Relaxed structures from a DFT study of B on O's site in HfZrO4 (Cmmm)

They can include metastable forms and reference structures, such as a clean host or a free molecule. Learned potentials proposed many of the starting structures, and made any amorphous part.

A periodic cell (BHf12O47Zr12, charge -1), relaxed in r2SCAN:
72
Lattice="6.855 -6.8707 0 -6.855 -6.8707 0 0 0 -9.7154" pbc="T T T"
Hf -3.414 -10.265 -9.693
O -1.329 -10.329 -9.68
O -2.186 -6.897 -9.66
Hf -0.125 -6.948 -9.706
O -4.99 -6.377 -9.679
O 1.354 -3.465 -9.711
B -5.816 -5.842 -8.463
Zr 0.093 -10.339 -8.115
O -3.527 -8.927 -8.101
O 3.413 -8.94 -8.098
O 0.067 -8.216 -8.08
Zr 3.312 -6.827 -8.08
O -0.056 -5.595 -8.103
O -3.297 -4.678 -8.083
O 3.392 -4.72 -8.088
Zr -0.003 -3.499 -8.103
O -0.228 -1.463 -8.126
Zr -3.691 -6.759 -7.947
O -1.318 -10.409 -6.563
Hf -6.721 -6.856 -6.646
O 4.787 -6.785 -6.556
Hf -3.424 -10.253 -6.473
Hf 3.45 -10.257 -6.47
Hf -0.051 -6.871 -6.459
O -2.112 -6.831 -6.466
O -1.336 -3.482 -6.463
O 1.355 -3.456 -6.475
O 1.375 -10.221 -6.414
O 2.061 -6.848 -6.429
O -4.761 -7.14 -6.166
O 0.008 -12.427 -4.915
Zr -0.02 -10.342 -4.872
O 3.489 -8.944 -4.852
O -0.102 -8.216 -4.853
Zr 3.537 -6.829 -4.893
O -3.417 -4.733 -4.856
O 3.45 -4.729 -4.861
Zr -0.018 -3.421 -4.867
O -0.056 -1.355 -4.896
O -3.295 -8.99 -4.823
Zr -3.324 -6.849 -4.768
O -0.061 -5.579 -4.834
O 1.346 -10.322 -3.252
O 2.06 -6.866 -3.293
O 1.371 -3.489 -3.278
Hf 0.015 -0.017 -3.335
Hf -3.416 -10.284 -3.227
O -1.344 -10.325 -3.224
Hf 3.437 -10.272 -3.241
Hf -0.017 -6.919 -3.226
O 4.759 -6.864 -3.22
O -4.778 -6.827 -3.219
O -1.336 -3.452 -3.227
O -2.102 -6.856 -3.075
O -0.125 -12.484 -1.676
O 0.122 -1.405 -1.723
Zr 0.004 -10.416 -1.621
O -3.505 -8.945 -1.587
O 3.439 -8.938 -1.63
O -0.028 -8.244 -1.615
Zr 3.302 -6.832 -1.648
O 0.008 -5.6 -1.603
O -3.398 -4.704 -1.627
O 3.423 -4.73 -1.604
Zr 0.047 -3.511 -1.646
Zr -3.523 -6.802 -1.517
O 1.387 -10.259 -0.064
Hf 6.605 -7.09 -0.097
O -1.321 -3.414 -0.06
Hf 3.464 -10.263 -0.003
O 2.007 -6.849 -0.013
O 4.659 -6.835 -0.002

A periodic cell (BHf12O47Zr12, charge -1, atomic moments summing to 1.4 μB), relaxed in r2SCAN:
72
Lattice="6.855 -6.8707 0 -6.855 -6.8707 0 0 0 -9.7154" pbc="T T T"
O 1.371 -10.308 -9.712
O -4.772 -6.856 -9.703
O 2.128 -6.832 -9.662
B -0.793 -12.382 -8.1
Zr 0.085 -10.21 -8.096
O -3.438 -8.96 -8.098
O 3.482 -8.963 -8.098
O -0.053 -8.134 -8.098
Zr -3.379 -6.838 -8.098
Zr 3.785 -6.808 -8.098
O 0.014 -5.53 -8.098
O -3.413 -4.731 -8.099
O 3.468 -4.731 -8.098
Zr 0.047 -3.446 -8.099
O 0.13 -1.362 -8.099
Hf -3.396 -10.265 -6.473
O 1.37 -10.307 -6.483
Hf 3.463 -10.258 -6.481
O -4.771 -6.856 -6.494
O -2.064 -6.858 -6.465
Hf 0.067 -6.848 -6.478
O 2.129 -6.83 -6.535
O -1.321 -3.418 -6.476
O 1.365 -3.448 -6.465
Hf -0.016 -0.068 -6.467
O -1.338 -10.18 -6.447
O 4.781 -7.159 -6.286
O -0.022 -12.427 -4.873
Zr 0.003 -10.33 -4.865
O 0.046 -8.193 -4.868
Zr -3.45 -6.857 -4.869
Zr 3.345 -6.883 -4.861
O 0.005 -5.552 -4.851
O -3.407 -4.76 -4.887
O 3.464 -4.755 -4.88
Zr 0.014 -3.446 -4.852
O -3.45 -8.977 -4.838
O 3.356 -9.011 -4.822
O 0.037 -1.352 -4.809
O 1.341 -10.357 -3.24
O -1.336 -10.288 -3.24
O -2.096 -6.875 -3.24
Hf -0.038 -6.9 -3.24
O 2.033 -6.876 -3.24
O 4.744 -6.864 -3.241
Hf 6.805 -6.858 -3.241
O -4.785 -6.819 -3.241
Hf -3.438 -3.47 -3.24
O -1.345 -3.453 -3.241
O 1.364 -3.483 -3.241
Hf 3.439 -3.457 -3.24
O 3.355 -9.011 -1.659
O 0.036 -1.353 -1.673
O -0.02 -12.428 -1.611
Zr 0.004 -10.33 -1.612
O -3.45 -8.977 -1.643
O 0.045 -8.194 -1.614
Zr -3.451 -6.857 -1.612
Zr 3.345 -6.883 -1.619
O 0.005 -5.552 -1.631
O -3.407 -4.76 -1.595
O 3.464 -4.754 -1.601
Zr 0.014 -3.447 -1.629
O 4.781 -7.16 -0.195
Hf -3.396 -10.265 -0.009
Hf 3.463 -10.258 -0.001
O -1.339 -10.181 -0.034
O -2.065 -6.857 -0.017
Hf 0.066 -6.849 -0.003
O -1.321 -3.417 -0.005
O 1.365 -3.449 -0.016
Hf -0.017 -0.067 -0.017

A periodic cell (BHf12O47Zr12, charge +1), relaxed in r2SCAN:
72
Lattice="6.855 -6.8707 0 -6.855 -6.8707 0 0 0 -9.7154" pbc="T T T"
Hf -3.431 -10.263 -9.685
O -1.322 -10.276 -9.69
O -2.152 -6.88 -9.678
O 2 -6.818 -9.71
Hf -3.328 -3.427 -9.692
O 1.343 -3.437 -9.714
O 1.392 -10.951 -9.461
B 1.195 -12.378 -8.866
O 3.324 -8.959 -8.119
O -3.495 -8.943 -8.094
O 0.031 -8.212 -8.086
Zr 3.313 -6.823 -8.08
O -0.022 -5.543 -8.092
O 3.403 -4.723 -8.083
Zr 0.024 -3.454 -8.083
O 0.015 -1.282 -8.138
Zr -0.043 -10.217 -8.03
Zr -3.601 -6.734 -8.007
O -3.216 -4.693 -8.048
O 4.796 -6.824 -6.553
O -1.341 -10.398 -6.498
Hf -3.457 -10.246 -6.465
Hf 3.434 -10.245 -6.457
Hf -6.768 -6.855 -6.541
O -2.088 -6.852 -6.475
O -1.337 -3.373 -6.491
O 1.334 -3.445 -6.456
O 1.344 -10.285 -6.442
O 2.058 -6.853 -6.435
Hf -0.039 -6.819 -6.435
O -4.763 -7.05 -6.272
O -0.022 -12.412 -4.92
O -0.064 -8.215 -4.863
Zr 3.518 -6.834 -4.878
O -3.407 -4.728 -4.853
O 3.441 -4.737 -4.85
Zr -0.056 -3.424 -4.858
O -0.045 -1.311 -4.947
Zr 0.013 -10.319 -4.837
O -3.334 -8.987 -4.82
O 3.441 -8.956 -4.835
Zr -3.343 -6.852 -4.809
O -0.07 -5.559 -4.818
O 2.056 -6.861 -3.291
O 1.347 -3.463 -3.282
Hf 0.012 -0.013 -3.331
O 1.328 -10.355 -3.215
O -1.34 -10.326 -3.186
Hf 3.423 -10.288 -3.222
Hf -0.006 -6.946 -3.221
O 4.747 -6.901 -3.208
O -4.781 -6.823 -3.248
O -1.355 -3.42 -3.214
Hf 3.409 -3.428 -3.233
O -2.083 -6.9 -3.125
O 0.07 -1.398 -1.77
O -0.139 -12.488 -1.696
Zr 0.058 -3.512 -1.653
Zr -0.058 -10.438 -1.632
O -3.507 -8.955 -1.591
O 3.298 -8.985 -1.566
O 0.05 -8.269 -1.562
Zr -3.473 -6.847 -1.582
Zr 3.289 -6.841 -1.641
O -0.023 -5.592 -1.62
O -3.384 -4.735 -1.602
O 3.411 -4.74 -1.6
Hf 6.599 -7.095 -0.166
Hf -0.105 -6.886 0
O 4.656 -6.888 -0.007
O -4.987 -6.536 -0.003
O -1.308 -3.331 -0.026

A periodic cell (BHf12O47Zr12, charge +3), relaxed in r2SCAN:
72
Lattice="6.855 -6.8707 0 -6.855 -6.8707 0 0 0 -9.7154" pbc="T T T"
O 1.398 -10.713 -9.674
O -1.351 -10.363 -9.675
O -2.111 -6.861 -9.676
Hf 0.003 -6.855 -9.711
O 2.07 -6.854 -9.71
O 4.748 -6.844 -9.707
O 1.332 -3.462 -9.712
O -1.343 -3.441 -9.704
O -4.893 -6.401 -9.617
B 1.654 -11.997 -8.876
O -3.905 -4.825 -8.154
O -3.476 -9.005 -8.093
O 3.409 -9.007 -8.115
O 0.028 -8.197 -8.098
Zr 3.401 -6.857 -8.081
O 0.004 -5.548 -8.081
O 3.386 -4.765 -8.082
Zr 0.013 -3.456 -8.085
O 0.026 -1.257 -8.111
Zr -0.11 -10.229 -8.027
Zr -3.327 -7.001 -8.007
O -1.385 -10.41 -6.488
Hf 3.352 -10.258 -6.45
O -2.066 -6.817 -6.472
O 4.816 -6.829 -6.51
O -1.411 -3.488 -6.53
O 1.286 -10.25 -6.448
O -4.753 -6.925 -6.449
Hf 0.05 -6.859 -6.446
O 2.099 -6.87 -6.45
Hf 3.357 -3.491 -6.435
O 1.299 -3.438 -6.446
Hf 0.039 -0.101 -6.392
O 0.01 -12.45 -4.854
O -3.404 -8.972 -4.874
O 3.408 -8.979 -4.885
O -0.05 -8.22 -4.867
Zr 3.487 -6.846 -4.853
O -3.449 -4.745 -4.866
Zr -0.099 -3.505 -4.855
O -0.02 -1.355 -4.861
Zr -0.023 -10.336 -4.835
Zr -3.446 -6.856 -4.825
O -0.018 -5.583 -4.821
O 3.406 -4.746 -4.811
Hf 3.396 -10.304 -3.259
O 2.081 -6.885 -3.264
O 1.311 -3.436 -3.27
O -1.376 -10.303 -3.206
O 1.31 -10.334 -3.223
Hf -3.473 -10.229 -3.227
Hf 0.018 -6.958 -3.226
O -4.768 -6.857 -3.214
O -2.087 -6.882 -3.195
O 4.771 -6.907 -3.215
O -1.372 -3.413 -3.213
Hf -0.003 -0.003 -3.233
O -0.079 -12.452 -1.641
Zr -0.07 -10.36 -1.636
O 3.355 -8.956 -1.621
O -3.493 -8.935 -1.553
O 0.028 -8.247 -1.558
Zr -3.385 -6.81 -1.633
Zr 3.37 -6.809 -1.641
O -0.009 -5.584 -1.632
O -3.374 -4.72 -1.628
O 3.399 -4.73 -1.639
Zr 0.032 -3.505 -1.643
O 0.062 -1.352 -1.608
Hf 3.521 -10.188 -0.079
Hf 6.743 -6.974 -0.079
Hf 3.4 -3.47 -0.002

A periodic cell (BHf12O47Zr12, charge -2, atomic moments summing to 0.7 μB), relaxed in r2SCAN:
72
Lattice="6.855 -6.8707 0 -6.855 -6.8707 0 0 0 -9.7154" pbc="T T T"
Hf 3.431 -10.235 -9.712
O -4.773 -6.855 -9.714
Hf 0.065 -6.89 -9.701
O 2.128 -6.826 -9.665
B -0.722 -12.417 -8.105
Zr 0.025 -10.337 -8.084
O 3.475 -8.95 -8.094
O -3.481 -8.948 -8.097
O -0.029 -8.157 -8.092
Zr -3.401 -6.827 -8.096
Zr 3.822 -6.778 -8.089
O -0.004 -5.539 -8.098
O -3.439 -4.72 -8.098
O 3.458 -4.712 -8.097
Zr 0.025 -3.442 -8.096
O 0.111 -1.363 -8.101
Hf -3.408 -10.251 -6.471
O 1.358 -10.296 -6.473
Hf 3.434 -10.241 -6.48
O -2.078 -6.864 -6.467
Hf 0.062 -6.88 -6.489
Hf 6.801 -6.868 -6.491
O -4.78 -6.838 -6.489
O 2.127 -6.821 -6.528
O 1.348 -3.454 -6.466
O -1.343 -3.425 -6.475
O -1.38 -10.077 -6.408
O 4.767 -7.21 -6.272
Zr -0.019 -10.33 -4.866
Zr -3.47 -6.855 -4.873
Zr 3.338 -6.888 -4.861
O -0.007 -5.553 -4.86
O -3.425 -4.759 -4.888
O 3.465 -4.755 -4.883
Zr -0.001 -3.436 -4.855
O -0.036 -12.411 -4.833
O -3.495 -8.973 -4.825
O 3.331 -9.014 -4.809
O 0.057 -8.186 -4.849
O 0.031 -1.363 -4.801
O 1.322 -10.352 -3.231
O -1.36 -10.272 -3.233
O -2.104 -6.872 -3.244
Hf -0.043 -6.884 -3.239
O 2.031 -6.855 -3.234
O 4.731 -6.868 -3.24
Hf 6.795 -6.889 -3.249
O -4.787 -6.812 -3.237
Hf -3.462 -3.477 -3.239
O -1.369 -3.475 -3.244
O 1.35 -3.517 -3.239
Hf 3.423 -3.459 -3.24
O -3.482 -8.973 -1.65
O 3.341 -9.01 -1.669
O 0.025 -1.38 -1.708
O -0.029 -12.429 -1.641
Zr -0.015 -10.343 -1.596
O 0.041 -8.194 -1.625
Zr -3.454 -6.854 -1.612
Zr 3.345 -6.885 -1.614
O -0.008 -5.561 -1.615
O -3.422 -4.758 -1.587
O 3.46 -4.753 -1.594
Zr -0.009 -3.451 -1.629
O 4.772 -7.193 -0.2
Hf -3.417 -10.253 -0.006
O 1.361 -10.278 -0.003
O -1.377 -10.13 -0.04
O -2.075 -6.866 -0.01
O 1.345 -3.451 -0.016
O -1.342 -3.419 -0.003
Hf -0.027 -0.049 -0.009

A periodic cell (BHf12O47Zr12, atomic moments summing to 0.7 μB), relaxed in r2SCAN:
72
Lattice="6.855 -6.8707 0 -6.855 -6.8707 0 0 0 -9.7154" pbc="T T T"
Hf -3.418 -10.271 -9.692
O -1.33 -10.333 -9.688
O -2.175 -6.889 -9.654
Hf -0.117 -6.927 -9.71
O -5.017 -6.464 -9.628
B -5.754 -5.837 -8.501
Zr 0.077 -10.285 -8.122
O -3.506 -8.935 -8.1
O 3.404 -8.94 -8.09
O 0.037 -8.215 -8.078
Zr 3.309 -6.825 -8.075
O -0.035 -5.576 -8.103
O -3.318 -4.688 -8.089
O 3.389 -4.726 -8.085
Zr 0.011 -3.482 -8.103
O -0.105 -1.386 -8.146
Zr -3.625 -6.774 -7.938
O -1.32 -10.403 -6.561
Hf -6.735 -6.891 -6.578
O 4.797 -6.808 -6.553
Hf -3.425 -10.255 -6.469
Hf 3.449 -10.261 -6.469
Hf -0.039 -6.853 -6.453
O -2.098 -6.829 -6.455
O -1.333 -3.446 -6.484
O 1.35 -3.444 -6.47
O 1.363 -10.274 -6.443
O 2.06 -6.854 -6.429
O -4.75 -7.154 -6.171
O 0.001 -12.432 -4.936
Zr -0.026 -10.328 -4.873
O -0.089 -8.214 -4.859
Zr 3.535 -6.836 -4.885
O -3.409 -4.741 -4.86
O 3.442 -4.736 -4.861
Zr -0.022 -3.433 -4.865
O -0.058 -1.34 -4.905
O -3.287 -8.996 -4.816
O 3.469 -8.955 -4.849
Zr -3.333 -6.859 -4.762
O -0.064 -5.569 -4.832
O 1.339 -10.335 -3.258
Hf -6.844 -6.871 -3.332
O 2.052 -6.865 -3.3
O 1.361 -3.47 -3.276
Hf -3.419 -10.294 -3.227
O -1.342 -10.337 -3.225
Hf 3.431 -10.287 -3.24
Hf -0.017 -6.923 -3.228
O 4.756 -6.856 -3.215
O -4.782 -6.827 -3.212
O -1.343 -3.46 -3.228
O -2.101 -6.861 -3.068
O -0.114 -12.482 -1.662
Zr 3.278 -6.834 -1.654
O 0.072 -1.394 -1.744
Zr 0.005 -10.393 -1.626
O -3.501 -8.946 -1.585
O 3.427 -8.944 -1.637
O -0.023 -8.238 -1.613
O 0.001 -5.595 -1.607
O -3.419 -4.718 -1.603
O 3.413 -4.737 -1.602
Zr 0.042 -3.517 -1.649
Zr -3.5 -6.818 -1.526
Hf 6.572 -7.083 -0.156
O 1.382 -10.259 -0.052
Hf 3.464 -10.245 -0.002
O 2 -6.857 -0.005
O 4.643 -6.852 -0.009
O 1.35 -3.456 -0.003
O -1.318 -3.373 -0.043

A periodic cell (BHf12O47Zr12, charge +2, atomic moments summing to 0.6 μB), relaxed in r2SCAN:
72
Lattice="6.855 -6.8707 0 -6.855 -6.8707 0 0 0 -9.7154" pbc="T T T"
O -1.351 -10.39 -9.708
O -2.115 -6.876 -9.691
Hf -0.001 -6.918 -9.678
O 2.067 -6.866 -9.69
O 1.344 -3.47 -9.705
Hf 3.42 -3.455 -9.714
O -1.323 -3.432 -9.7
O -4.87 -6.379 -9.623
B 1.705 -11.945 -8.915
O -3.828 -4.794 -8.203
O -3.485 -8.986 -8.1
O 3.415 -8.989 -8.114
O -0.023 -8.25 -8.092
Zr 3.429 -6.842 -8.074
O -0.012 -5.568 -8.075
O 3.404 -4.754 -8.07
Zr 0.035 -3.469 -8.079
O 0.023 -1.263 -8.111
Zr -0.076 -10.482 -8.039
Zr -3.318 -6.984 -8.015
Hf 3.36 -10.25 -6.457
O -4.767 -6.883 -6.477
Hf 0.035 -6.935 -6.469
O 2.088 -6.878 -6.464
O 4.778 -6.886 -6.461
O -2.084 -6.823 -6.457
O -1.406 -3.483 -6.53
O -1.407 -10.326 -6.423
O 1.303 -10.303 -6.441
Hf 3.39 -3.459 -6.428
O 1.309 -3.427 -6.448
Hf 0.013 -0.064 -6.423
O -3.445 -8.953 -4.853
O 3.396 -8.978 -4.881
O -3.438 -4.739 -4.87
Zr -0.084 -3.501 -4.859
O -0.026 -1.347 -4.865
O -0.011 -12.455 -4.836
Zr -0.034 -10.339 -4.847
O -0.033 -8.221 -4.84
Zr -3.479 -6.845 -4.833
Zr 3.446 -6.843 -4.842
O -0.023 -5.582 -4.843
O 3.397 -4.74 -4.816
Hf 3.398 -10.302 -3.258
O 2.056 -6.875 -3.252
O 1.315 -3.438 -3.262
O -1.38 -10.299 -3.203
O 1.326 -10.343 -3.228
Hf -3.467 -10.235 -3.226
O -2.106 -6.871 -3.207
Hf -0.008 -6.917 -3.231
O 4.751 -6.901 -3.211
Hf 6.826 -6.896 -3.229
O -4.783 -6.84 -3.206
O -1.364 -3.408 -3.216
O -0.084 -12.451 -1.643
Zr -0.049 -10.35 -1.641
O -3.491 -8.931 -1.556
O 3.365 -8.945 -1.639
O 0.025 -8.243 -1.576
Zr -3.394 -6.801 -1.634
Zr 3.346 -6.809 -1.633
O -0.013 -5.584 -1.606
O -3.341 -4.715 -1.63
O 3.385 -4.727 -1.631
Zr 0.038 -3.502 -1.637
O 0.061 -1.338 -1.57
Hf 3.548 -10.165 -0.078
O 1.453 -10.693 -0.027
O 4.732 -6.873 -0.016
Hf 6.739 -6.92 -0.04

A periodic cell (BHf12O47Zr12, charge +5), relaxed in r2SCAN:
72
Lattice="6.855 -6.8707 0 -6.855 -6.8707 0 0 0 -9.7154" pbc="T T T"
O -4.725 -6.929 -9.703
O 2.137 -6.871 -9.677
O -2.046 -6.842 -9.711
O 1.346 -10.369 -9.649
O -1.332 -10.789 -9.505
O 5.059 -6.365 -9.402
B 4.81 -5.042 -9.104
O 3.671 -4.793 -8.323
O -3.342 -8.97 -8.086
O 3.465 -9.005 -8.081
O 0.038 -8.106 -8.069
Zr -3.358 -6.821 -8.067
O 0.027 -5.519 -8.086
O -3.378 -4.749 -8.082
Zr -0.06 -3.449 -8.065
O -0.032 -1.252 -8.094
Zr 0.154 -10.024 -8.013
Zr 3.305 -7.026 -7.985
O -1.278 -10.42 -6.552
O 1.386 -10.371 -6.482
O -4.812 -6.844 -6.512
O 4.806 -6.841 -6.494
O 1.41 -3.448 -6.526
Hf -3.366 -10.23 -6.43
O -2.076 -6.834 -6.441
Hf -0.03 -6.787 -6.405
O 2.089 -6.816 -6.438
Hf -3.356 -3.484 -6.42
O -1.289 -3.418 -6.417
Hf 0.006 -0.253 -6.305
O 0.008 -12.492 -4.893
Zr -0.008 -10.372 -4.859
O -3.363 -8.987 -4.868
O 3.445 -8.951 -4.873
O 0.002 -8.253 -4.902
O 3.459 -4.733 -4.872
Zr -3.471 -6.832 -4.842
Zr 3.516 -6.839 -4.846
O 0.039 -5.599 -4.774
O -3.419 -4.74 -4.813
Zr 0.134 -3.544 -4.827
O 0.031 -1.397 -4.756
O -2.065 -6.872 -3.263
O -1.317 -3.471 -3.281
Hf 0.012 -13.684 -3.219
O -1.285 -10.4 -3.199
Hf -3.376 -10.332 -3.229
O 1.367 -10.327 -3.226
Hf 3.486 -10.222 -3.24
Hf -0.027 -7.033 -3.233
O -4.765 -6.858 -3.212
O 2.089 -6.889 -3.232
O 4.77 -6.79 -3.181
O 1.399 -3.475 -3.187
O -3.339 -8.917 -1.677
Zr -3.349 -6.772 -1.654
Zr 3.307 -6.815 -1.684
O 0.049 -5.615 -1.653
Zr -0.067 -3.553 -1.674
O -0.054 -1.402 -1.704
Zr 0.122 -10.391 -1.648
O 3.491 -8.915 -1.56
O -3.416 -4.706 -1.63
O 0.096 -12.503 -1.544
O -0.015 -8.279 -1.527
O 3.441 -4.693 -1.508
Hf 0.173 -0.289 -0.154
Hf -3.641 -10.022 -0.078
Hf 0.012 -6.806 -0.013
Hf -3.399 -3.451 -0.001
O -1.338 -3.457 -0.002
O 1.279 -3.277 -0.005

A periodic cell (BHf12O47Zr12, charge +4, atomic moments summing to 0.4 μB), relaxed in r2SCAN:
72
Lattice="6.855 -6.8707 0 -6.855 -6.8707 0 0 0 -9.7154" pbc="T T T"
O -1.348 -10.358 -9.679
O -2.122 -6.869 -9.682
O 2.055 -6.856 -9.707
O 1.34 -3.468 -9.713
O -1.309 -3.372 -9.711
O 1.383 -10.773 -9.578
O -4.94 -6.395 -9.543
B -4.886 -5.074 -9.052
O -3.751 -4.814 -8.251
O -3.46 -9.016 -8.087
O 3.379 -8.985 -8.094
O -0.024 -8.179 -8.082
Zr 3.386 -6.836 -8.074
O -0.013 -5.545 -8.083
O 3.393 -4.76 -8.083
Zr 0.04 -3.459 -8.074
O 0.032 -1.272 -8.106
Zr -0.161 -10.157 -8.01
Zr -3.291 -7.034 -7.99
O -1.391 -10.364 -6.454
O 1.288 -10.348 -6.512
O -4.778 -6.868 -6.498
O 2.086 -6.856 -6.45
O 4.796 -6.858 -6.495
O -1.411 -3.475 -6.527
Hf 3.366 -10.235 -6.435
O -2.076 -6.831 -6.435
Hf 0.039 -6.832 -6.426
Hf 3.354 -3.492 -6.424
O 1.297 -3.439 -6.434
Hf 0.001 -0.151 -6.374
O 0.005 -12.466 -4.865
O -3.446 -8.96 -4.875
O 3.38 -8.986 -4.87
O -0.01 -8.238 -4.878
O -3.464 -4.742 -4.873
Zr 0.016 -10.356 -4.845
Zr -3.509 -6.848 -4.839
Zr 3.468 -6.84 -4.844
O -0.023 -5.591 -4.802
O 3.406 -4.742 -4.807
Zr -0.113 -3.517 -4.846
O -0.019 -1.369 -4.823
O 2.067 -6.876 -3.261
O 1.314 -3.447 -3.274
O 1.304 -10.369 -3.203
O -1.371 -10.311 -3.227
Hf 3.39 -10.332 -3.243
Hf -3.48 -10.218 -3.235
Hf 0.018 -6.989 -3.229
O -2.094 -6.88 -3.227
O 4.762 -6.883 -3.216
Hf 6.838 -6.858 -3.229
O -4.775 -6.828 -3.19
O -1.383 -3.446 -3.204
Zr -0.109 -10.379 -1.659
O 3.35 -8.929 -1.669
Zr -3.335 -6.81 -1.666
Zr 0.053 -3.528 -1.657
O -0.089 -12.474 -1.596
O -3.491 -8.922 -1.556
Zr 3.353 -6.786 -1.648
O -0.032 -5.6 -1.634
O -3.401 -4.7 -1.557
O 3.409 -4.716 -1.639
O 0.045 -1.374 -1.635
O 0.02 -8.266 -1.548
Hf 3.601 -10.068 -0.086
Hf -0.156 -0.175 -0.101
O 4.723 -6.909 -0.001
Hf -0.003 -6.845 -0.002
Hf 3.401 -3.461 -0.007

A periodic cell (BHf12O47Zr12, charge +2, atomic moments summing to 0.7 μB), relaxed in r2SCAN:
72
Lattice="6.855 -6.8707 0 -6.855 -6.8707 0 0 0 -9.7154" pbc="T T T"
Hf -3.443 -10.28 -9.699
O -1.343 -10.289 -9.687
O -2.125 -6.9 -9.686
Hf -0.052 -6.886 -9.713
O 4.683 -6.87 -9.704
O 2.023 -6.818 -9.713
O -4.921 -6.433 -9.654
Hf -3.316 -3.409 -9.706
O 1.341 -3.448 -9.708
O 1.392 -10.851 -9.602
B 1.164 -12.192 -9.085
O 3.344 -8.965 -8.116
O -3.478 -8.944 -8.092
O 0.05 -8.225 -8.093
Zr 3.327 -6.835 -8.08
O -0.027 -5.559 -8.081
O -3.311 -4.727 -8.065
O 3.398 -4.73 -8.083
Zr 0.028 -3.47 -8.077
O 0.03 -1.275 -8.105
Zr -0.086 -10.252 -8.023
Zr -3.424 -6.818 -8.012
O -1.357 -10.393 -6.481
O 1.331 -10.315 -6.463
Hf 3.417 -10.265 -6.466
O -2.081 -6.876 -6.466
O 4.796 -6.827 -6.536
O -1.349 -3.389 -6.491
Hf 3.383 -3.411 -6.455
O -4.778 -6.887 -6.409
Hf 0 -6.873 -6.443
O 2.066 -6.852 -6.436
O 1.324 -3.444 -6.449
Hf 0.019 -0.11 -6.406
O -0.025 -12.451 -4.881
O -0.034 -8.236 -4.862
Zr 3.482 -6.839 -4.86
O -0.025 -1.351 -4.876
Zr 0.034 -10.35 -4.844
O -3.413 -8.96 -4.848
O 3.426 -8.956 -4.848
Zr -3.422 -6.838 -4.816
O -0.054 -5.588 -4.829
O -3.41 -4.729 -4.846
O 3.426 -4.734 -4.841
Zr -0.068 -3.5 -4.846
O 2.057 -6.863 -3.273
O 1.333 -3.468 -3.268
O 1.322 -10.357 -3.208
Hf -3.462 -10.268 -3.236
O -1.357 -10.305 -3.222
Hf 3.418 -10.273 -3.224
Hf -0.008 -6.96 -3.227
O -2.094 -6.894 -3.174
O 4.746 -6.907 -3.211
Hf 6.844 -6.875 -3.247
O -4.785 -6.828 -3.229
O -1.356 -3.421 -3.211
O -0.135 -12.472 -1.674
Zr -0.096 -10.395 -1.65
O 0.061 -1.382 -1.695
O 3.327 -8.971 -1.571
O -3.506 -8.938 -1.583
O 0.038 -8.264 -1.57
Zr -3.433 -6.82 -1.613
Zr 3.323 -6.833 -1.639
O -0.029 -5.598 -1.622
O -3.351 -4.731 -1.613
O 3.417 -4.729 -1.615
Zr 0.045 -3.513 -1.642
Hf 6.633 -7.073 -0.098
O -1.307 -3.357 -0.004

A periodic cell (BHf12O47Zr12, charge +1), relaxed in r2SCAN:
72
Lattice="6.855 -6.8707 0 -6.855 -6.8707 0 0 0 -9.7154" pbc="T T T"
O 1.374 -10.396 -9.681
O 4.917 -6.51 -9.663
Hf -3.387 -3.509 -9.713
O 2.135 -6.853 -9.628
B 5.295 -5.676 -8.42
O 4.04 -4.82 -8.172
O 0.034 -1.275 -8.173
Zr -0.008 -10.19 -8.133
O 3.514 -9.061 -8.099
O -3.427 -9.035 -8.102
O 0.01 -8.168 -8.083
Zr -3.381 -6.9 -8.088
O -0.016 -5.531 -8.107
O -3.344 -4.807 -8.092
Zr 0.026 -3.433 -8.116
Zr 3.544 -7.032 -7.931
O 1.374 -10.428 -6.583
Hf 6.657 -6.89 -6.552
O -4.83 -6.83 -6.553
Hf -3.34 -10.305 -6.457
O -1.277 -10.243 -6.451
O -2.092 -6.9 -6.454
Hf -0.009 -6.809 -6.458
O 2.07 -6.791 -6.474
Hf -3.375 -3.506 -6.457
O 1.426 -3.518 -6.543
O -1.294 -3.434 -6.468
O 4.719 -7.249 -6.139
O -0.034 -12.424 -4.931
Zr 0.113 -10.306 -4.884
O -3.417 -9.013 -4.902
O 0.108 -8.189 -4.877
Zr -3.552 -6.881 -4.894
O 3.464 -4.785 -4.872
Zr 0.095 -3.424 -4.878
O 0.073 -1.333 -4.914
O 3.277 -9.053 -4.846
Zr 3.3 -6.912 -4.766
O 0.037 -5.548 -4.83
O -3.394 -4.79 -4.838
Hf -3.361 -10.34 -3.268
O -1.284 -10.299 -3.28
O -2.081 -6.914 -3.296
Hf 6.816 -6.863 -3.339
O -1.294 -3.421 -3.276
O 1.399 -10.336 -3.233
O -4.782 -6.894 -3.229
Hf -0.016 -6.913 -3.238
O 4.756 -6.896 -3.207
Hf -3.373 -3.42 -3.23
O 1.401 -3.442 -3.239
O 2.071 -6.867 -3.081
O 0.057 -12.435 -1.694
O -3.398 -8.982 -1.657
Zr -3.332 -6.862 -1.662
Zr 0.032 -3.49 -1.652
O -0.026 -1.342 -1.665
Zr 0.049 -10.322 -1.646
O 3.491 -8.987 -1.564
O 0.056 -8.201 -1.61
O -0.019 -5.56 -1.626
O -3.372 -4.776 -1.635
O 3.472 -4.741 -1.629
Zr 3.451 -6.861 -1.531
Hf -6.702 -6.943 -0.171
Hf -3.374 -10.239 -0.079
O -1.306 -10.149 -0.083
O -2.045 -6.91 -0.013
Hf 0.066 -6.859 -0.004
O -4.723 -6.838 -0.017
O 1.403 -3.466 -0.003
O -1.299 -3.446 -0.022
